Relaxed structures: AuCuIn2O4

A uniaxial stress strained AuCuIn2O4 along [100]. Positive strain is tensile. Indices refer to the conventional cell of the ordered crystal (C2/m). The atoms and the rest of the lattice relaxed, so that the only stress is the imposed one.

AuCuIn2O4 (C2/m), -0.8% uniaxial strain along [100], relaxed in PBEsol (VASP):
{"group": "C2/m", "cell": {"a": 11.991, "b": 3.326, "c": 5.729, "beta": 98.15}, "sites": [["Au", "2a", 0, 0, 0], ["Cu", "2d", 0, 0.5, 0.5], ["In", "4i", 0.2443, 0, 0.7432], ["O", "4i", 0.1561, 0.5, 0.5498], ["O", "4i", 0.168, 0, 0.0654]]}

AuCuIn2O4 (C2/m), -1.6% uniaxial strain along [100], relaxed in PBEsol (VASP):
{"group": "C2/m", "cell": {"a": 11.895, "b": 3.336, "c": 5.742, "beta": 97.39}, "sites": [["Au", "2a", 0, 0, 0], ["Cu", "2d", 0, 0.5, 0.5], ["In", "4i", 0.244, 0, 0.7433], ["O", "4i", 0.1564, 0.5, 0.5522], ["O", "4i", 0.1685, 0, 0.0685]]}

AuCuIn2O4 (C2/m), -2.4% uniaxial strain along [100], relaxed in PBEsol (VASP):
{"group": "C2/m", "cell": {"a": 11.799, "b": 3.345, "c": 5.756, "beta": 96.59}, "sites": [["Au", "2a", 0, 0, 0], ["Cu", "2d", 0, 0.5, 0.5], ["In", "4i", 0.2436, 0, 0.7434], ["O", "4i", 0.1567, 0.5, 0.5546], ["O", "4i", 0.169, 0, 0.0717]]}

AuCuIn2O4 (C2/m), -2.4% uniaxial strain along [100], other dimensions held, relaxed in PBEsol (VASP):
{"group": "C2/m", "cell": {"a": 11.798, "b": 3.317, "c": 5.711, "beta": 98.6}, "sites": [["Au", "2a", 0, 0, 0], ["Cu", "2d", 0, 0.5, 0.5], ["In", "4i", 0.2431, 0, 0.7427], ["O", "4i", 0.1566, 0.5, 0.5477], ["O", "4i", 0.1693, 0, 0.0665]]}
